Crystal record: Ir7Al (Fm-3m)

The starting structure is a calculated one from the Alexandria database (agm002250056).

Method
We optimised the atoms and lattice with plane-wave r2SCAN in our DFT code, keeping the symmetry. For comparison we relaxed it with PBEsol (our DFT code) and the machine-learned potential PET-MAD-S 1.6.

Computing times, on virtual CPUs of a shared AMD EPYC server
Method | k-points | One run
r2SCAN (our DFT code) | 9×9×9 | 30 s on 1 CPU
PBEsol (our DFT code) | 9×9×9 | 15 s on 1 CPU
OFR2 (VASP) | 9×9×9 | not given
r2SCAN+rVV10 (VASP) | 9×9×9 | not given
HSE06 (our DFT code) | 7×7×7 | 88 s on 6 CPUs
PET-MAD-S 1.6 | n/a | under 1 s on 1 CPU
One run is the wall time to compute the 8-atom cell from scratch, at fixed geometry with those k-points, plus any analysis of its bands, orbitals and charges, which differs between methods.

The resistivity is only the part that phonons cause in a perfect, ordered crystal, by the Boltzmann equation with harmonic phonons and no thermal expansion. In tests, half of 74 compounds measured 1.1 to 2 times r2SCAN's value, or 1.2 to 2.1 times PBEsol's, in part from their defects. A quarter measured more, carbides often several times as much, and a few about a third less than was computed. Spin-orbit coupling is left out, and can matter with Ir: in tests with Ta, W, Re, Ir and Pt, leaving it out put the resistivity 4 to 36% low.

Structure
data_Ir7Al
_symmetry_space_group_name_H-M 'Fm-3m'
_symmetry_Int_Tables_number 225
_cell_length_a 7.67
_cell_length_b 7.67
_cell_length_c 7.67
_cell_angle_alpha 90
_cell_angle_beta 90
_cell_angle_gamma 90
loop_
_atom_site_label
_atom_site_fract_x
_atom_site_fract_y
_atom_site_fract_z
Al1 0 0 0.5
Ir1 0 0 0
Ir2 0 0.25 0.25

Properties
Property | r2SCAN | PBEsol | PET-MAD-S 1.6
Formation energy (eV/atom) | −0.243 | −0.219 | −0.204
Volume per atom (Å³) | 14.10 | 13.96 | 14.10
Resistivity from phonons at 300 K (mean over directions), in μΩ cm | 8.8 | 8.8 | n/a
Bulk modulus (GPa) | n/a | 351 | 259

It has no band gap in r2SCAN, and the states at the Fermi level are mainly Ir d. It has none in HSE06 either.

Stability
At 0 K, r2SCAN finds no imaginary vibration in a supercell of 64 atoms.